Tetragonal MgScTi4Co6 from first principles

This crystal was built from ScTi2Co3 (P4/mmm) by replacing 50% of the Sc by Mg in an ordered pattern.

How was it computed?
We optimised the atoms and lattice with plane-wave r2SCAN in our DFT code, keeping the symmetry. For comparison we relaxed it with PBEsol (VASP) and the machine-learned potential MACE-MPA-0.

Computing times, on virtual CPUs of a shared AMD EPYC server
Method | k-points | One run
r2SCAN (our DFT code) | 8×8×8 | 2.3 min on 2 CPUs
r2SCAN (VASP) | 8×8×8 | not given
PBEsol (VASP) | 8×8×8 | not given
OFR2 (VASP) | 8×8×8 | not given
r2SCAN (our DFT code, second run) | 8×8×8 | 92 s on 2 CPUs
MACE-MPA-0 | n/a | under 1 s on 1 CPU
PBEsol+DMFT (w2dynamics) | 8×8×8 | not given
One run is the wall time to compute the 12-atom cell from scratch, at fixed geometry with those k-points, plus any analysis of its bands, orbitals and charges, which differs between methods. DMFT's k-points and times are for primitive cells, which can have fewer atoms, and one run covers its bands and all the iterations of its loop.

r2SCAN tends to overstate a metal's moments. The spins were started parallel, and another order may lie lower.

What does the calculation predict?
Property | r2SCAN | PBEsol | MACE-MPA-0
Formation energy (eV/atom) | −0.362 | −0.382 | −0.369
Spin moment per atom (μB) | 0.26 | 0.16 | n/a
Volume per atom (Å³) | 13.72 | 13.09 | 13.65
Bulk modulus (GPa) | n/a | n/a | 138

It has no band gap in r2SCAN, and the states at the Fermi level are mainly Ti d and Co d. The hybrid HSE06 in our DFT code has no result, as its electronic state failed the program's own checks. Dynamical mean-field theory (PBEsol+DMFT in w2dynamics; U = 7.3 eV and J = 0.88 eV on Co d; U = 3.7 eV and J = 0.57 eV on Ti d) describes the paramagnet at 600 K. Such results depend on U and J. The paramagnet is a Fermi liquid. It has a mass enhancement of 1.6 and no large unscreened d moment.

What is known of its stability?
At 0 K, MACE-MPA-0 finds no imaginary vibration in a supercell of 48 atoms. Its r2SCAN energy of mixing from ScTi2Co3 and MgTi2Co3 in the P4/mmm structure is −13 meV/atom.

Where are the atoms?
data_MgScTi4Co6
_symmetry_space_group_name_H-M 'I4/mmm'
_symmetry_Int_Tables_number 139
_cell_length_a 4.239
_cell_length_b 4.239
_cell_length_c 18.323
_cell_angle_alpha 90
_cell_angle_beta 90
_cell_angle_gamma 90
loop_
_atom_site_label
_atom_site_fract_x
_atom_site_fract_y
_atom_site_fract_z
Mg1 0 0 0
Sc1 0 0 0.5
Ti1 0 0 0.1655
Ti2 0 0 0.3312
Co1 0 0.5 0.25
Co2 0 0.5 0.0947